Relaxed structures: CaHfV2O8

One point defect at a time was put into CaHfV2O8: O vacancy (site 1 of 2); V vacancy (site 1 of 2). The perfect cell has 36 atoms. Its lattice was held, and the atoms relaxed.

A neutral O vacancy (site 1 of 2) in CaHfV2O8 (I-4m2), 36-atom cell, spin-polarized, relaxed in r2SCAN (VASP):
35
Lattice="0 6.9836 0 6.9836 0 0 -3.4918 -3.4918 -9.1929" pbc="T T T"
V 0 -0.051 -9.185
O 3.492 -1.238 -8.826
O 3.492 1.254 -8.749
O 0 -1.453 -8.207
O 0 1.317 -8.156
Hf 0 3.43 -7.703
V 3.492 -0.032 -7.633
O -2 3.591 -7.174
O 2 3.591 -7.174
O -2.268 -0.064 -6.419
O 2.268 -0.064 -6.419
V 3.492 3.4 -6.294
Ca 0 0.028 -6.109
O 0 2.286 -5.794
O 0 4.807 -5.657
O 3.492 2.155 -4.956
Hf 3.492 0.242 -4.594
V 0 3.513 -4.591
O -1.379 0.112 -4.056
O 1.379 0.112 -4.056
O -1.244 3.511 -3.404
O 1.244 3.511 -3.404
V 0 0.051 -3.051
Ca 3.492 3.439 -3.021
O 3.492 5.724 -2.988
O 3.492 1.219 -2.576
O 0 5.619 -2.057
O 0 1.424 -2.022
V 3.492 -0.17 -1.607
Hf 0 3.525 -1.55
O 2.099 3.506 -0.996
O 4.885 3.506 -0.996
O 2.245 6.808 -0.453
O 4.739 6.808 -0.453
Ca 0 0.01 -0.025

A neutral V vacancy (site 1 of 2) in CaHfV2O8 (I-4m2), 36-atom cell, spin-polarized, relaxed in r2SCAN (VASP):
{"group": "C2", "cell": {"a": 9.876, "b": 9.876, "c": 10.435, "beta": 118.24}, "sites": [["Ca", "2a", 0, 0.6655, 0], ["Ca", "4c", 0.1621, 0.1627, 0.3274], ["Hf", "2b", 0, 0.9188, 0.5], ["Hf", "4c", 0.1944, 0.4299, 0.8346], ["O", "4c", 0.0031, 0.5654, 0.2258], ["O", "4c", 0.0074, 0.319, 0.3572], ["O", "4c", 0.0098, 0.2831, 0.9466], ["O", "4c", 0.0126, 0.9997, 0.7022], ["O", "4c", 0.1191, 0.7633, 0.4488], ["O", "4c", 0.1446, 0.0551, 0.125], ["O", "4c", 0.1546, 0.4986, 0.6118], ["O", "4c", 0.156, 0.82, 0.9703], ["O", "4c", 0.1807, 0.0668, 0.5585], ["O", "4c", 0.1889, 0.512, 0.039], ["O", "4c", 0.1966, 0.7649, 0.2246], ["O", "4c", 0.2047, 0.8299, 0.716], ["V", "2b", 0, 0.4023, 0.5], ["V", "4c", 0.1588, 0.6629, 0.336], ["V", "4c", 0.1664, 0.9155, 0.8355]]}

A neutral V vacancy (site 1 of 2) in CaHfV2O8 (I-4m2), 36-atom cell, spin-polarized, relaxed in PBEsol (VASP):
{"group": "C2", "cell": {"a": 9.856, "b": 9.856, "c": 10.385, "beta": 118.33}, "sites": [["Ca", "2a", 0, 0.6651, 0], ["Ca", "4c", 0.1638, 0.1629, 0.3281], ["Hf", "2b", 0, 0.9191, 0.5], ["Hf", "4c", 0.1923, 0.4289, 0.8351], ["O", "4c", 0.0042, 0.5648, 0.2255], ["O", "4c", 0.0071, 0.3188, 0.3558], ["O", "4c", 0.0078, 0.2818, 0.9448], ["O", "4c", 0.012, 0.0012, 0.7027], ["O", "4c", 0.1188, 0.7641, 0.4479], ["O", "4c", 0.1489, 0.0558, 0.1285], ["O", "4c", 0.1544, 0.8196, 0.9691], ["O", "4c", 0.1545, 0.4985, 0.611], ["O", "4c", 0.1797, 0.0674, 0.5578], ["O", "4c", 0.1879, 0.5113, 0.0378], ["O", "4c", 0.1978, 0.7646, 0.2236], ["O", "4c", 0.2029, 0.8309, 0.7133], ["V", "2b", 0, 0.4014, 0.5], ["V", "4c", 0.1595, 0.6632, 0.3355], ["V", "4c", 0.1658, 0.9158, 0.8349]]}
